Relaxed structures: Zn3P2

In Zn3P2, one P atom in 16 (site 3 of 3) was replaced by C, Si or Ge. All runs used one cell of 40 atoms, in which the atoms and the lattice relaxed.

C substituting for P (site 3 of 3) in Zn3P2 (P42/nmc), 1 in 16, relaxed in PBEsol:
{"group": "C2", "cell": {"a": 11.178, "b": 11.13, "c": 11.159, "beta": 90.03}, "sites": [["C", "2b", 0, 0.7654, 0.5], ["P", "2a", 0, 0.267, 0], ["P", "2a", 0, 0.7476, 0], ["P", "2b", 0, 0.2385, 0.5], ["P", "4c", 0.0101, 0.5051, 0.2624], ["P", "4c", 0.0103, 0.0045, 0.7534], ["P", "4c", 0.2423, 0.7601, 0.257], ["P", "4c", 0.2463, 0.7482, 0.7507], ["P", "4c", 0.2477, 0.4971, 0.5057], ["P", "4c", 0.2494, 0.0072, 0.004], ["Zn", "4c", 0.092, 0.6233, 0.421], ["Zn", "4c", 0.0935, 0.8628, 0.3606], ["Zn", "4c", 0.1045, 0.1171, 0.1122], ["Zn", "4c", 0.1084, 0.3787, 0.6146], ["Zn", "4c", 0.1161, 0.8856, 0.8897], ["Zn", "4c", 0.118, 0.6216, 0.8528], ["Zn", "4c", 0.1322, 0.3831, 0.1469], ["Zn", "4c", 0.1327, 0.1274, 0.3776], ["Zn", "4c", 0.1396, 0.3709, 0.8762], ["Zn", "4c", 0.1406, 0.6406, 0.1188], ["Zn", "4c", 0.1415, 0.8419, 0.5951], ["Zn", "4c", 0.1462, 0.1156, 0.6438]]}

Si substituting for P (site 3 of 3) in Zn3P2 (P42/nmc), 1 in 16, relaxed in PBEsol:
{"group": "C2", "cell": {"a": 11.249, "b": 11.274, "c": 11.289, "beta": 90.14}, "sites": [["P", "2a", 0, 0.2495, 0], ["P", "2a", 0, 0.7493, 0], ["P", "2b", 0, 0.25, 0.5], ["P", "4c", 0.0024, 0.4995, 0.7491], ["P", "4c", 0.0042, 0.0013, 0.247], ["P", "4c", 0.2449, 0.0018, 0.4998], ["P", "4c", 0.2455, 0.5005, 0.0017], ["P", "4c", 0.2474, 0.2523, 0.7471], ["P", "4c", 0.2493, 0.2526, 0.2457], ["Si", "2b", 0, 0.7456, 0.5], ["Zn", "4c", 0.1102, 0.8921, 0.8892], ["Zn", "4c", 0.1129, 0.6067, 0.3875], ["Zn", "4c", 0.1142, 0.3897, 0.6098], ["Zn", "4c", 0.1147, 0.112, 0.1105], ["Zn", "4c", 0.1153, 0.8661, 0.3576], ["Zn", "4c", 0.1209, 0.376, 0.1423], ["Zn", "4c", 0.1238, 0.122, 0.6452], ["Zn", "4c", 0.1241, 0.6263, 0.8562], ["Zn", "4c", 0.1373, 0.3608, 0.8858], ["Zn", "4c", 0.138, 0.8616, 0.6152], ["Zn", "4c", 0.1382, 0.1409, 0.3838], ["Zn", "4c", 0.1386, 0.6406, 0.1175]]}

Ge substituting for P (site 3 of 3) in Zn3P2 (P42/nmc), 1 in 16, relaxed in PBEsol:
{"group": "C2", "cell": {"a": 11.256, "b": 11.278, "c": 11.309, "beta": 90.01}, "sites": [["Ge", "2b", 0, 0.259, 0.5], ["P", "2a", 0, 0.2502, 0], ["P", "2a", 0, 0.7521, 0], ["P", "2b", 0, 0.7498, 0.5], ["P", "4c", 0.0013, 0.5026, 0.2504], ["P", "4c", 0.0028, 0.9978, 0.7532], ["P", "4c", 0.2438, 0.9993, 0.4979], ["P", "4c", 0.2447, 0.4996, 0.9967], ["P", "4c", 0.2482, 0.7451, 0.2529], ["P", "4c", 0.2496, 0.7505, 0.7548], ["Zn", "4c", 0.1107, 0.1082, 0.1112], ["Zn", "4c", 0.1127, 0.607, 0.3928], ["Zn", "4c", 0.1149, 0.8898, 0.8905], ["Zn", "4c", 0.1163, 0.1295, 0.6415], ["Zn", "4c", 0.1183, 0.3929, 0.619], ["Zn", "4c", 0.1209, 0.6275, 0.8576], ["Zn", "4c", 0.1224, 0.874, 0.3537], ["Zn", "4c", 0.123, 0.376, 0.1435], ["Zn", "4c", 0.1367, 0.6393, 0.1129], ["Zn", "4c", 0.1372, 0.1384, 0.3812], ["Zn", "4c", 0.139, 0.3577, 0.8826], ["Zn", "4c", 0.1392, 0.8593, 0.6146]]}
